Relaxed structures: La2FeRhGe4

In La2FeRhGe4, a fraction x of the Fe atoms was replaced by Ru. Every composition used one cell of 16 atoms with 2 of these sites, and the atoms and the lattice relaxed.

La2FeRhGe4 (Pm), relaxed in r2SCAN (VASP):
{"group": "Pm", "cell": {"a": 4.262, "b": 4.178, "c": 9.21, "beta": 103.37}, "sites": [["Fe", "1a", 0.6437, 0, 0.2875], ["Ge", "1a", 0.2081, 0, 0.4162], ["Ge", "1a", 0.357, 0, 0.7116], ["Ge", "1b", 0.4323, 0.5, 0.8665], ["Ge", "1b", 0.5803, 0.5, 0.1606], ["La", "1a", 0.0003, 0, 0.001], ["La", "1b", 0.7875, 0.5, 0.575], ["Rh", "1b", 0.1438, 0.5, 0.2876]]}

La2FeRhGe4 (Pm), relaxed in PBEsol (VASP):
{"group": "Pm", "cell": {"a": 4.204, "b": 4.153, "c": 9.131, "beta": 103.3}, "sites": [["Fe", "1a", 0.6437, 0, 0.2874], ["Ge", "1a", 0.2095, 0, 0.4187], ["Ge", "1a", 0.3561, 0, 0.712], ["Ge", "1b", 0.433, 0.5, 0.866], ["Ge", "1b", 0.5788, 0.5, 0.1579], ["La", "1a", 0.0005, 0, 0.0009], ["La", "1b", 0.7875, 0.5, 0.5751], ["Rh", "1b", 0.1439, 0.5, 0.288]]}

La4FeRuRh2Ge8 (Cm), relaxed in PBEsol (VASP):
{"group": "Cm", "cell": {"a": 8.449, "b": 8.392, "c": 9.117, "beta": 103.4}, "sites": [["Fe", "2a", 0.3217, 0, 0.2871], ["Ge", "2a", 0.0984, 0.5, 0.4207], ["Ge", "2a", 0.1119, 0, 0.4208], ["Ge", "2a", 0.177, 0.5, 0.7141], ["Ge", "2a", 0.1778, 0, 0.7131], ["Ge", "4b", 0.2171, 0.2493, 0.8639], ["Ge", "4b", 0.2889, 0.2431, 0.1556], ["La", "2a", 0.001, 0.5, 0.0004], ["La", "2a", 0.4996, 0.5, 0.0002], ["La", "4b", 0.3939, 0.2512, 0.5761], ["Rh", "4b", 0.0721, 0.25, 0.2887], ["Ru", "2a", 0.3217, 0.5, 0.2869]]}

La2RuRhGe4 (Pm), relaxed in r2SCAN (VASP):
{"group": "Pm", "cell": {"a": 4.299, "b": 4.261, "c": 9.199, "beta": 103.5}, "sites": [["Ge", "1a", 0.2103, 0, 0.4208], ["Ge", "1a", 0.3545, 0, 0.7152], ["Ge", "1b", 0.4341, 0.5, 0.8621], ["Ge", "1b", 0.5778, 0.5, 0.1552], ["La", "1a", 0.9998, 0, 0.9989], ["La", "1b", 0.7884, 0.5, 0.5778], ["Rh", "1b", 0.1446, 0.5, 0.2891], ["Ru", "1a", 0.6434, 0, 0.2869]]}

La2RuRhGe4 (Pm), relaxed in PBEsol (VASP):
{"group": "Pm", "cell": {"a": 4.244, "b": 4.235, "c": 9.118, "beta": 103.46}, "sites": [["Ge", "1a", 0.2118, 0, 0.4235], ["Ge", "1a", 0.3612, 0, 0.7155], ["Ge", "1b", 0.4274, 0.5, 0.8617], ["Ge", "1b", 0.5764, 0.5, 0.1526], ["La", "1a", 0.9991, 0, 0.9997], ["La", "1b", 0.789, 0.5, 0.577], ["Rh", "1b", 0.1448, 0.5, 0.2895], ["Ru", "1a", 0.6433, 0, 0.2866]]}
